C18H10Cl2As2 (P21/c)

This crystal was derived from C18H10Cl2N2 (P21/c) by replacing N by As.

Structure relaxed by HSE06+D3 in the program VASP. Also run on that structure: the hybrid DD-r2SCANH (our DFT code). Relaxed separately: r2SCAN+D3(BJ) (our DFT code).

Computing times, on virtual CPUs of a shared Intel Xeon server
Method | k-points | One run
HSE06+D3 (VASP) | 1×3×2 | not given
r2SCAN+D3(BJ) (our DFT code) | 2×4×3 | 3 min on 4 CPUs
r2SCAN+D3(BJ) (our DFT code, second run) | 2×4×3 | 95 s on 2 CPUs
DD-r2SCANH (our DFT code) | 1×2×2 | 1.9 min on 4 CPUs
One run is the wall time to compute the 64-atom cell from scratch, at fixed geometry with those k-points, plus any analysis of its bands, orbitals and charges, which differs between methods. One run of DD-r2SCANH (our DFT code) leaves out the run for its permittivity. Semilocal runs correct the energies, forces and stresses of HSE06+D3 (VASP) for a coarse k-mesh, and a single run's time leaves them out.

An atom moved by 2.4 Å as the cell relaxed, so its bonds may not be those that it was built with. The cell's proportions changed by 53% as it relaxed. The formation energy's elemental references include diamond-cubic C. HSE06+D3 (VASP): In tests on layered crystals, this functional mostly had a layer's own lattice within 1%, but put the layers 2 to 3% too far apart. DD-r2SCANH is a dielectric-dependent global hybrid on r2SCAN, whose share of exact exchange is 1/ε∞. By the cell's electronic permittivity in r2SCAN, 1/ε∞ is 29.9%. The HSE06+D3 k-mesh is coarse, which can put its gap about 0.05 eV off.

The crystal is monoclinic, P21/c (No. 14), with a = 14.460 Å, b = 7.529 Å, c = 7.532 Å, β = 93.7°. Its sites are H 4e (0.3483, 0.393, 0.102), 4e (0.7255, 0.300, 0.020), 4e (0.0370, 0.471, 0.365), 4e (0.1366, 0.206, 0.359), 4e (0.4287, 0.701, 0.024); C 4e (0.7541, 0.169, 0.046), 4e (0.8489, 0.148, 0.075), 4e (0.1111, 0.483, 0.390), 4e (0.1676, 0.334, 0.387), 4e (0.2626, 0.352, 0.419), 4e (0.6973, 0.020, 0.049), 4e (0.5962, 0.020, 0.023), 4e (0.4454, 0.352, 0.465), 4e (0.4596, 0.832, 0.013); As 4e (0.3550, 0.166, 0.409); Cl 4e (0.9193, 0.333, 0.072).

Property | HSE06+D3 | r2SCAN+D3(BJ) | DD-r2SCANH
Band gap (eV) | 3.48 | 2.79 | 4.52
Formation energy (eV/atom) | n/a | 0.022 | n/a
Volume per atom (Å³) | 12.79 | 12.34 | n/a
Harmonic-mean electron mass (m_e) | 2.444 | 2.328 | n/a

In HSE06+D3 the gap is direct. The machine-learned potential SevenNet-l3i5+D3(BJ) has no result, as it relaxes the crystal to another structure.

In r2SCAN+D3(BJ) it is unstable against its elements.